Cubic Y2PdAg from first principles

The starting structure is a calculated one from the Alexandria database (agm002192475).

r2SCAN: meta-GGA DFT (our DFT code), gave the structure
PBEsol: plane-wave DFT (our DFT code), relaxed for itself
PET-OMAD-S: machine-learned potential, relaxed for itself
v2-sregTM: meta-GGA DFT (VASP), at the r2SCAN geometry

Computing times, on virtual CPUs of a shared AMD EPYC server
Method | k-points | One run
r2SCAN (our DFT code) | 8×8×8 | 13 s on 1 CPU
r2SCAN (VASP) | 8×8×8 | not given
PBEsol (our DFT code) | 8×8×8 | 9.7 s on 1 CPU
v2-sregTM (VASP) | 8×8×8 | not given
r2SCAN+rVV10 (our DFT code) | 8×8×8 | 12 s on 1 CPU
HSE06 (our DFT code) | 8×8×8 | 25 s on 4 CPUs
HISS (our DFT code) | 8×8×8 | 26 s on 4 CPUs
PET-OMAD-S | n/a | under 1 s on 1 CPU
One run is the wall time to compute the 4-atom cell from scratch, at fixed geometry with those k-points, plus any analysis of its bands, orbitals and charges, which differs between methods.

v2-sregTM is a simplified and regularised form of Tao and Mo's meta-GGA. The density of states is a broadened average over interpolated bands, and can be 20% or more from the value at the Fermi level itself. The k-mesh alone can make changes of about 3% in the density of states, so its trend here is hardly resolved.

The crystal is cubic (Fm-3m). Its primitive cell in POSCAR format:
Y2PdAg
1.0
0 3.5579 3.5579
3.5579 0 3.5579
3.5579 3.5579 0
Y Pd Ag
2 1 1
Direct
0.25 0.25 0.25
0.75 0.75 0.75
0 0 0
0.5 0.5 0.5

Property | r2SCAN | PBEsol | PET-OMAD-S | v2-sregTM
Formation energy (eV/atom) | −0.614 | −0.591 | −0.603 | n/a
Bulk modulus (GPa) | n/a | 88 | 83 | n/a
Density of states within 0.4 eV of E_F (states/eV per atom) | 0.65 | 0.72 | n/a | 0.73
Shear modulus (GPa) | n/a | 30 | 30 | n/a

At 0 K, PBEsol finds no imaginary vibration at the zone centre.